Cd6S5O (R3)

Cd6S5O was built from CdO (Cmc21) by replacing 83.3% of the O by S in an ordered pattern.

VASP relaxed the cell in HSE06, with PBE PAW potentials (O, S, Cd), a 520 eV cutoff, Gaussian smearing of 0.02 eV, 25% exact exchange screened at 0.2 1/Å, and energies, forces and stresses corrected to twice the k-points along each axis by r2SCAN's change. A copy was also relaxed with r2SCAN (VASP).

Computing times, on virtual CPUs of a shared Intel Xeon server
Method | k-points | One run
HSE06 (VASP) | 3×3×3 | 7.6 min on 16 CPUs
r2SCAN (VASP) | 5×5×5 | 6.3 min on 2 CPUs
One run is the wall time to compute the 12-atom cell from scratch, at fixed geometry with those k-points, plus any analysis of its bands, orbitals and charges, which differs between methods. Semilocal runs correct the energies, forces and stresses of HSE06 (VASP) for a coarse k-mesh, and a single run's time leaves them out.

The formation energy's elemental references include the S8 molecule. The HSE06 k-mesh is coarse, which can put its gap about 0.05 eV off.

The crystal is trigonal (R3). Its primitive cell in POSCAR format:
Cd6S5O
1.0
0 7.0639 0
-6.1175 3.532 0
2.0392 -3.532 6.6066
S O Cd
5 1 6
Direct
0.1385 0.9641 0.8878
0.452 0.3051 0.8878
0.7974 0.6186 0.8878
0.6373 0.8039 0.4118
0.9596 0.1263 0.3788
0.2963 0.463 0.3889
0.0374 0.8053 0.5006
0.3246 0.2041 0.5006
0.6386 0.4912 0.5006
0.5107 0.6774 0.0321
0.8305 0.9972 0.9915
0.1826 0.3492 0.0477

Property | Method and value
Band gap (eV) | HSE06 gives 1.66, r2SCAN gives 1.03
Formation energy (eV/atom) | HSE06 gives −0.767, r2SCAN gives −0.838
Volume per atom (Å³) | HSE06 gives 23.79, r2SCAN gives 23.69

In HSE06 the gap is direct in this ordered cell; the valence edge is mainly S p; the conduction edge is mainly Cd s and S s. vdW-DF3-opt1 typically makes a semiconductor's gap 1.2 eV too narrow. VdW-DF3-opt1 in the program Quantum ESPRESSO disagrees on the band gap, giving 0.42 eV. PBEsol in the program GPAW disagrees on the band gap, giving 0.53 eV.

At 0 K, the machine-learned potential MACE-MPA-0 finds no imaginary vibration at the zone centre. Its HSE06 energy of mixing from CdO and CdS in the P63mc structure is +27 meV/atom.